Relaxed structures: CsBr2

In CsBr2, a fraction x of the Cs atoms was replaced by Rb. Every composition used one cell of 12 atoms with 4 of these sites, and the atoms and the lattice relaxed.

CsBr2 (C2/m), relaxed in SG4 (VASP):
{"group": "C2/m", "cell": {"a": 9.136, "b": 6.812, "c": 8.934, "beta": 90.75}, "sites": [["Br", "4i", 0.0972, 0.5, 0.1002], ["Br", "4i", 0.1787, 0, 0.671], ["Cs", "4i", 0.2091, 0, 0.2686]]}

CsBr2 (C2/m), relaxed in r2SCAN+SOC (our DFT code):
{"group": "C2/m", "cell": {"a": 9.351, "b": 6.801, "c": 8.858, "beta": 90.04}, "sites": [["Br", "4i", 0.0961, 0.5, 0.9013], ["Br", "4i", 0.1736, 0, 0.3245], ["Cs", "4i", 0.2073, 0, 0.7326]]}

Cs3RbBr8 (Cm), relaxed in PBEsol (our DFT code):
{"group": "Cm", "cell": {"a": 19.588, "b": 6.641, "c": 8.983, "beta": 116.88}, "sites": [["Br", "2a", 0.0495, 0.5, 0.9544], ["Br", "2a", 0.0548, 0, 0.4543], ["Br", "2a", 0.1633, 0.5, 0.8408], ["Br", "2a", 0.1641, 0, 0.324], ["Br", "2a", 0.327, 0, 0.1539], ["Br", "2a", 0.3374, 0.5, 0.6664], ["Br", "2a", 0.4466, 0, 0.0479], ["Br", "2a", 0.4547, 0.5, 0.5574], ["Cs", "2a", 0.1349, 0.5, 0.4212], ["Cs", "2a", 0.3666, 0.5, 0.0834], ["Cs", "2a", 0.3669, 0, 0.5769], ["Rb", "2a", 0.1343, 0, 0.9194]]}

Cs3RbBr8 (Cm), relaxed in r2SCAN (our DFT code):
{"group": "Cm", "cell": {"a": 19.791, "b": 6.72, "c": 9.249, "beta": 117.21}, "sites": [["Br", "2a", 0.0489, 0.5, 0.1435], ["Br", "2a", 0.0535, 0, 0.6484], ["Br", "2a", 0.1598, 0, 0.9979], ["Br", "2a", 0.1602, 0.5, 0.4797], ["Br", "2a", 0.3289, 0, 0.5052], ["Br", "2a", 0.3403, 0.5, 0.013], ["Br", "2a", 0.4489, 0, 0.8536], ["Br", "2a", 0.4568, 0.5, 0.3547], ["Cs", "2a", 0.1351, 0.5, 0.8435], ["Cs", "2a", 0.3656, 0, 0.1621], ["Cs", "2a", 0.3668, 0.5, 0.6551], ["Rb", "2a", 0.135, 0, 0.3434]]}

Cs3RbBr8 (Cm), relaxed in r2SCAN+SOC (our DFT code):
{"group": "Cm", "cell": {"a": 19.787, "b": 6.716, "c": 9.261, "beta": 117.25}, "sites": [["Br", "2a", 0.049, 0.5, 0.1438], ["Br", "2a", 0.0535, 0, 0.6485], ["Br", "2a", 0.1597, 0, 0.9983], ["Br", "2a", 0.1601, 0.5, 0.4802], ["Br", "2a", 0.329, 0, 0.5047], ["Br", "2a", 0.3404, 0.5, 0.0126], ["Br", "2a", 0.449, 0, 0.8535], ["Br", "2a", 0.4567, 0.5, 0.3545], ["Cs", "2a", 0.1351, 0.5, 0.8437], ["Cs", "2a", 0.3656, 0, 0.162], ["Cs", "2a", 0.3668, 0.5, 0.655], ["Rb", "2a", 0.135, 0, 0.3433]]}

CsRbBr4 (C2/m), relaxed in PBEsol (our DFT code):
{"group": "C2/m", "cell": {"a": 19.463, "b": 6.568, "c": 8.905, "beta": 116.91}, "sites": [["Br", "4i", 0.0792, 0, 0.2404], ["Br", "4i", 0.0893, 0.5, 0.7669], ["Br", "4i", 0.1929, 0, 0.5911], ["Br", "4i", 0.2058, 0.5, 0.107], ["Cs", "4i", 0.1152, 0.5, 0.3982], ["Rb", "4i", 0.1154, 0, 0.9026]]}

CsRbBr4 (C2/m), relaxed in r2SCAN (our DFT code):
{"group": "C2/m", "cell": {"a": 19.488, "b": 6.633, "c": 9.157, "beta": 116.27}, "sites": [["Br", "4i", 0.0825, 0, 0.2472], ["Br", "4i", 0.0921, 0.5, 0.7734], ["Br", "4i", 0.195, 0, 0.603], ["Br", "4i", 0.2066, 0.5, 0.1058], ["Cs", "4i", 0.1159, 0.5, 0.4045], ["Rb", "4i", 0.1136, 0, 0.9087]]}

CsRbBr4 (C2/m), relaxed in SG4 (VASP):
{"group": "C2/m", "cell": {"a": 19.72, "b": 6.663, "c": 8.987, "beta": 116.69}, "sites": [["Br", "4i", 0.0802, 0, 0.2481], ["Br", "4i", 0.0903, 0.5, 0.7746], ["Br", "4i", 0.1937, 0, 0.5942], ["Br", "4i", 0.2063, 0.5, 0.1095], ["Cs", "4i", 0.1146, 0.5, 0.4017], ["Rb", "4i", 0.1142, 0, 0.906]]}

CsRbBr4 (C2/m), relaxed in r2SCAN+SOC (our DFT code):
{"group": "C2/m", "cell": {"a": 19.486, "b": 6.63, "c": 9.169, "beta": 116.31}, "sites": [["Br", "4i", 0.0826, 0, 0.2469], ["Br", "4i", 0.092, 0.5, 0.7728], ["Br", "4i", 0.1951, 0, 0.6032], ["Br", "4i", 0.2064, 0.5, 0.1053], ["Cs", "4i", 0.116, 0.5, 0.4045], ["Rb", "4i", 0.1135, 0, 0.9087]]}

CsRb3Br8 (Cm), relaxed in r2SCAN (our DFT code):
{"group": "Cm", "cell": {"a": 19.347, "b": 6.523, "c": 9.091, "beta": 116.54}, "sites": [["Br", "2a", 0.0448, 0.5, 0.1454], ["Br", "2a", 0.0484, 0, 0.6479], ["Br", "2a", 0.1662, 0, 0.0069], ["Br", "2a", 0.1667, 0.5, 0.4873], ["Br", "2a", 0.335, 0, 0.5032], ["Br", "2a", 0.3439, 0.5, 0.0095], ["Br", "2a", 0.4449, 0, 0.8519], ["Br", "2a", 0.4518, 0.5, 0.3507], ["Cs", "2a", 0.1345, 0.5, 0.844], ["Rb", "2a", 0.1357, 0, 0.3465], ["Rb", "2a", 0.3633, 0, 0.156], ["Rb", "2a", 0.3648, 0.5, 0.6507]]}

CsRb3Br8 (Cm), relaxed in r2SCAN+SOC (our DFT code):
{"group": "Cm", "cell": {"a": 19.347, "b": 6.52, "c": 9.101, "beta": 116.58}, "sites": [["Br", "2a", 0.0449, 0.5, 0.1456], ["Br", "2a", 0.0484, 0, 0.6479], ["Br", "2a", 0.1662, 0, 0.0074], ["Br", "2a", 0.1667, 0.5, 0.4879], ["Br", "2a", 0.335, 0, 0.5028], ["Br", "2a", 0.3439, 0.5, 0.0091], ["Br", "2a", 0.4449, 0, 0.8517], ["Br", "2a", 0.4517, 0.5, 0.3504], ["Cs", "2a", 0.1345, 0.5, 0.8442], ["Rb", "2a", 0.1356, 0, 0.3465], ["Rb", "2a", 0.3634, 0, 0.1559], ["Rb", "2a", 0.3648, 0.5, 0.6506]]}

RbBr2 (C2/m), relaxed in HSE06 (our DFT code):
{"group": "C2/m", "cell": {"a": 9.08, "b": 6.482, "c": 8.743, "beta": 92.06}, "sites": [["Br", "4i", 0.0957, 0.5, 0.9066], ["Br", "4i", 0.1733, 0, 0.3233], ["Rb", "4i", 0.2042, 0, 0.7187]]}

RbBr2 (C2/m), relaxed in PBEsol (our DFT code):
{"group": "C2/m", "cell": {"a": 8.794, "b": 6.363, "c": 8.516, "beta": 90.14}, "sites": [["Br", "4i", 0.1032, 0.5, 0.8979], ["Br", "4i", 0.1609, 0, 0.3343], ["Rb", "4i", 0.2189, 0, 0.7301]]}

RbBr2 (C2/m), relaxed in r2SCAN (our DFT code):
{"group": "C2/m", "cell": {"a": 9.012, "b": 6.41, "c": 8.578, "beta": 91.64}, "sites": [["Br", "4i", 0.0997, 0.5, 0.9014], ["Br", "4i", 0.1649, 0, 0.3282], ["Rb", "4i", 0.2122, 0, 0.7285]]}

RbBr2 (C2/m), relaxed in SG4 (VASP):
{"group": "C2/m", "cell": {"a": 8.87, "b": 6.458, "c": 8.657, "beta": 90.33}, "sites": [["Br", "4i", 0.1007, 0.5, 0.8993], ["Br", "4i", 0.1684, 0, 0.3321], ["Rb", "4i", 0.2139, 0, 0.7281]]}

RbBr2 (C2/m), relaxed in r2SCAN+SOC (our DFT code):
{"group": "C2/m", "cell": {"a": 9.026, "b": 6.407, "c": 8.572, "beta": 91.64}, "sites": [["Br", "4i", 0.0998, 0.5, 0.9013], ["Br", "4i", 0.1644, 0, 0.3281], ["Rb", "4i", 0.2121, 0, 0.7286]]}
